Computed properties of Ca2AsP7 (P1)

This crystal was built from MgP4 (P21/c) by replacing 12.5% of the P by As in an ordered pattern, then replacing Mg by Ca.

How was it computed?
The geometry is from PBEsol (our DFT code, 420 eV cutoff). Single-point runs followed with G0W0@PBE (ABINIT).

Computing times, on virtual CPUs of a shared AMD EPYC server
Method | k-points | One run
PBEsol (our DFT code) | 5×5×3 | 46 s on 1 CPU
r2SCAN (VASP) | 5×5×3 | not given
TM (VASP) | 5×5×3 | not given
SOGGA11-X (VASP) | 3×3×2 | not given
HSE06 (VASP) | 3×3×2 | not given
G0W0@PBE (ABINIT) | 2×2×2 | not given
evGW0@r2SCAN (VASP) | 3×3×2 | not given
One run is the wall time to compute the 10-atom cell from scratch, at fixed geometry with those k-points, plus any analysis of its bands, orbitals and charges, which differs between methods.

The G0W0@PBE gap is rough, as its k-mesh is coarse. The formation energy's elemental references include orthorhombic P.

Where are the atoms?
data_Ca2AsP7
_symmetry_space_group_name_H-M 'P1'
_symmetry_Int_Tables_number 1
_cell_length_a 5.194
_cell_length_b 5.724
_cell_length_c 7.828
_cell_angle_alpha 81.83
_cell_angle_beta 89.58
_cell_angle_gamma 89.87
loop_
_atom_site_label
_atom_site_fract_x
_atom_site_fract_y
_atom_site_fract_z
Ca1 0.4937 0.0042 0.5066
Ca2 0.005 0.0018 0.9934
As1 0.7063 0.7229 0.2615
P1 0.2955 0.2907 0.7406
P2 0.2083 0.2789 0.2392
P3 0.7924 0.7145 0.7587
P4 0.0994 0.5976 0.6007
P5 0.9092 0.3929 0.4044
P6 0.5991 0.4036 0.8992
P7 0.391 0.5928 0.0958

What is known of its stability?
At 0 K, PBEsol finds no imaginary vibration at the zone centre.

What does the calculation predict?
Method | Band gap (eV) | Formation energy (eV/atom) | Volume per atom (Å³) | Bulk modulus (GPa)
PBEsol | 0.23 | −0.467 | 23.03 | 49
G0W0@PBE | 1.05 | n/a | n/a | n/a

The self-consistent evGW0@r2SCAN in the program VASP gives a band gap of 1.25 eV. SOGGA11-X typically makes a semiconductor's gap 1.6 eV too wide. The hybrid SOGGA11-X in the program VASP disagrees on the band gap, giving 2.66 eV.